Relaxed structures: Sc2S3

Biaxial strain was applied to Sc2S3 in the (11-20) plane. Positive strain is tensile. The atoms and the rest of the lattice relaxed, so that the only stress is the imposed one.

Sc2S3 (R-3c), relaxed in LDA (SIESTA):
{"group": "R-3c", "cell": {"a": 6.344, "c": 17.24}, "sites": [["S", "18e", 0, 0.3098, 0.25], ["Sc", "12c", 0, 0, 0.1535]]}

Sc2S3 (R-3c), -0.8% biaxial strain in the (11-20) plane, relaxed in r2SCAN (our DFT code):
{"group": "C2/c", "cell": {"a": 11.088, "b": 6.503, "c": 6.9, "beta": 122.39}, "sites": [["S", "4e", 0, 0.4436, 0.25], ["S", "8f", 0.1548, 0.0951, 0.7499], ["Sc", "8f", 0.0959, 0.2493, 0.04]]}

Sc2S3 (R-3c), -0.8% biaxial strain in the (11-20) plane, relaxed in PBEsol (our DFT code):
{"group": "C2/c", "cell": {"a": 10.977, "b": 6.444, "c": 6.832, "beta": 122.38}, "sites": [["S", "4e", 0, 0.4435, 0.25], ["S", "8f", 0.1553, 0.0945, 0.7501], ["Sc", "8f", 0.0952, 0.2491, 0.0385]]}

Sc2S3 (R-3c), -0.8% biaxial strain in the (11-20) plane, relaxed in r2SCAN+rVV10 (our DFT code):
{"group": "C2/c", "cell": {"a": 11.054, "b": 6.485, "c": 6.879, "beta": 122.39}, "sites": [["S", "4e", 0, 0.4432, 0.25], ["S", "8f", 0.1551, 0.0947, 0.7499], ["Sc", "8f", 0.0958, 0.2493, 0.04]]}

Sc2S3 (R-3c), -0.8% biaxial strain in the (11-20) plane, relaxed in LDA (SIESTA):
{"group": "C2/c", "cell": {"a": 10.902, "b": 6.401, "c": 6.761, "beta": 122.51}, "sites": [["S", "4e", 0, 0.4434, 0.25], ["S", "8f", 0.1556, 0.0943, 0.7502], ["Sc", "8f", 0.0958, 0.249, 0.0407]]}

Sc2S3 (R-3c), +0.8% biaxial strain in the (11-20) plane, relaxed in r2SCAN (our DFT code):
{"group": "C2/c", "cell": {"a": 11.267, "b": 6.403, "c": 7.011, "beta": 122.39}, "sites": [["S", "4e", 0, 0.4389, 0.25], ["S", "8f", 0.1539, 0.0962, 0.7501], ["Sc", "8f", 0.0968, 0.2507, 0.038]]}

Sc2S3 (R-3c), +0.8% biaxial strain in the (11-20) plane, relaxed in PBEsol (our DFT code):
{"group": "C2/c", "cell": {"a": 11.154, "b": 6.334, "c": 6.943, "beta": 122.38}, "sites": [["S", "4e", 0, 0.4376, 0.25], ["S", "8f", 0.1542, 0.096, 0.7499], ["Sc", "8f", 0.0963, 0.2509, 0.0363]]}

Sc2S3 (R-3c), +0.8% biaxial strain in the (11-20) plane, relaxed in r2SCAN+rVV10 (our DFT code):
{"group": "C2/c", "cell": {"a": 11.232, "b": 6.383, "c": 6.99, "beta": 122.39}, "sites": [["S", "4e", 0, 0.4383, 0.25], ["S", "8f", 0.1542, 0.096, 0.7501], ["Sc", "8f", 0.0968, 0.2507, 0.0379]]}

Sc2S3 (R-3c), +0.8% biaxial strain in the (11-20) plane, relaxed in LDA (SIESTA):
{"group": "C2/c", "cell": {"a": 11.077, "b": 6.287, "c": 6.87, "beta": 122.51}, "sites": [["S", "4e", 0, 0.437, 0.25], ["S", "8f", 0.1542, 0.0959, 0.7498], ["Sc", "8f", 0.0972, 0.251, 0.0385]]}

Sc2S3 (R-3c), +1.6% biaxial strain in the (11-20) plane, relaxed in r2SCAN (our DFT code):
{"group": "C2/c", "cell": {"a": 11.356, "b": 6.355, "c": 7.067, "beta": 122.39}, "sites": [["S", "4e", 0, 0.4367, 0.25], ["S", "8f", 0.1535, 0.0967, 0.7503], ["Sc", "8f", 0.0972, 0.2513, 0.0371]]}

Sc2S3 (R-3c), +1.6% biaxial strain in the (11-20) plane, relaxed in PBEsol (our DFT code):
{"group": "C2/c", "cell": {"a": 11.243, "b": 6.281, "c": 6.998, "beta": 122.38}, "sites": [["S", "4e", 0, 0.4349, 0.25], ["S", "8f", 0.1537, 0.0966, 0.7499], ["Sc", "8f", 0.0969, 0.2517, 0.0353]]}

Sc2S3 (R-3c), +1.6% biaxial strain in the (11-20) plane, relaxed in r2SCAN+rVV10 (our DFT code):
{"group": "C2/c", "cell": {"a": 11.321, "b": 6.333, "c": 7.045, "beta": 122.39}, "sites": [["S", "4e", 0, 0.4359, 0.25], ["S", "8f", 0.1538, 0.0966, 0.7502], ["Sc", "8f", 0.0973, 0.2514, 0.0371]]}

Sc2S3 (R-3c), +1.6% biaxial strain in the (11-20) plane, relaxed in LDA (SIESTA):
{"group": "C2/c", "cell": {"a": 11.165, "b": 6.231, "c": 6.924, "beta": 122.51}, "sites": [["S", "4e", 0, 0.4338, 0.25], ["S", "8f", 0.1536, 0.0967, 0.7497], ["Sc", "8f", 0.0979, 0.2521, 0.0376]]}

Sc2S3 (R-3c), +1.6% biaxial strain in the (11-20) plane, other dimensions held, relaxed in r2SCAN (our DFT code):
{"group": "C2/c", "cell": {"a": 11.356, "b": 6.453, "c": 7.067, "beta": 122.39}, "sites": [["S", "4e", 0, 0.4401, 0.25], ["S", "8f", 0.1535, 0.0965, 0.7502], ["Sc", "8f", 0.0967, 0.2506, 0.0378]]}

Sc2S3 (R-3c), +1.6% biaxial strain in the (11-20) plane, other dimensions held, relaxed in PBEsol (our DFT code):
{"group": "C2/c", "cell": {"a": 11.243, "b": 6.389, "c": 6.998, "beta": 122.38}, "sites": [["S", "4e", 0, 0.439, 0.25], ["S", "8f", 0.1537, 0.0964, 0.75], ["Sc", "8f", 0.0962, 0.2507, 0.0363]]}

Sc2S3 (R-3c), +1.6% biaxial strain in the (11-20) plane, other dimensions held, relaxed in r2SCAN+rVV10 (our DFT code):
{"group": "C2/c", "cell": {"a": 11.321, "b": 6.434, "c": 7.045, "beta": 122.39}, "sites": [["S", "4e", 0, 0.4394, 0.25], ["S", "8f", 0.1538, 0.0963, 0.7502], ["Sc", "8f", 0.0967, 0.2506, 0.0379]]}

Sc2S3 (R-3c), +1.6% biaxial strain in the (11-20) plane, other dimensions held, relaxed in LDA (SIESTA):
{"group": "C2/c", "cell": {"a": 11.165, "b": 6.345, "c": 6.924, "beta": 122.51}, "sites": [["S", "4e", 0, 0.4386, 0.25], ["S", "8f", 0.1538, 0.0963, 0.7499], ["Sc", "8f", 0.0972, 0.2509, 0.0388]]}
